Relaxed structures: Ga2Se2S

One point defect at a time was put into Ga2Se2S: S vacancy (site 2 of 2); S-on-Se antisite (site 3 of 4). The perfect cell has 30 atoms. Its lattice was held, and the atoms relaxed.

A neutral S vacancy (site 2 of 2) in Ga2Se2S (P1), 30-atom cell, relaxed in PBE (GPAW):
29
Lattice="-1.1832 -5.9012 -6.289 -1.2762 5.9095 -6.2788 8.8562 -0.075 -6.2674" pbc="T T T"
Se 6.411 0.883 -16.56
Se 5.36 -1.078 -13.411
S 2.1 0.901 -13.209
Se 5.395 2.804 -13.242
Ga 0.946 -1.04 -12.578
Ga 4.538 -3.074 -12.418
Se 4.42 1.067 -10.304
Se 7.949 -0.962 -10.214
S 7.821 2.866 -10.202
S 4.46 -2.931 -10.063
Se 1.184 -0.872 -10.137
Se 4.595 5.166 -10.108
Ga -0.11 1.288 -9.836
Ga 6.758 -3.017 -9.439
Ga 0.037 -2.939 -9.394
Ga 6.642 0.963 -9.403
Ga 3.202 -4.793 -9.257
Ga 4.009 3.06 -9.133
Se 0.005 4.792 -7.354
S -0.026 1.005 -7.278
Se -0.168 -3.074 -6.951
S 6.666 0.821 -7.015
Se 3.309 2.712 -6.857
Se 3.084 -1.282 -6.784
Ga -1.201 -0.894 -6.466
Ga 5.395 -1.077 -6.279
Ga -1.027 2.904 -6.331
Ga 2.134 -3.265 -5.697
Se 2.279 1.036 -4.047

A neutral S-on-Se antisite (site 3 of 4) in Ga2Se2S (P1), 30-atom cell, relaxed in PBE (GPAW):
30
Lattice="-1.1832 -5.9012 -6.289 -1.2762 5.9095 -6.2788 8.8562 -0.075 -6.2674" pbc="T T T"
Se 6.512 0.926 -16.581
S 5.493 -1.144 -13.369
S 2.142 0.953 -13.297
Se 5.392 2.802 -13.193
Ga 7.6 -1.051 -12.563
Ga 0.931 -0.961 -12.573
Ga 4.524 -2.994 -12.508
Se 4.384 0.944 -10.295
S 4.491 -2.99 -10.135
Se 7.927 -0.964 -10.103
Se 1.213 -0.907 -10.104
S 1.078 2.929 -10.126
S 7.801 2.88 -10.117
Se 4.542 4.978 -10.085
Ga 3.253 -4.886 -9.39
Ga 0.04 -2.988 -9.413
Ga 6.761 -3.04 -9.39
Ga -0.166 1.035 -9.385
Ga 6.566 0.987 -9.375
Ga 3.36 2.901 -9.403
Se 3.316 -1.023 -7.16
Se -0.084 4.878 -7.178
S -0.035 0.936 -7.013
S 6.744 0.916 -7.007
Se -0.054 -3.066 -6.936
Se 3.303 2.842 -6.923
Ga 5.517 -0.988 -6.273
Ga 2.353 -2.982 -6.222
Ga -1.059 2.933 -6.223
Se 2.256 0.967 -4.027
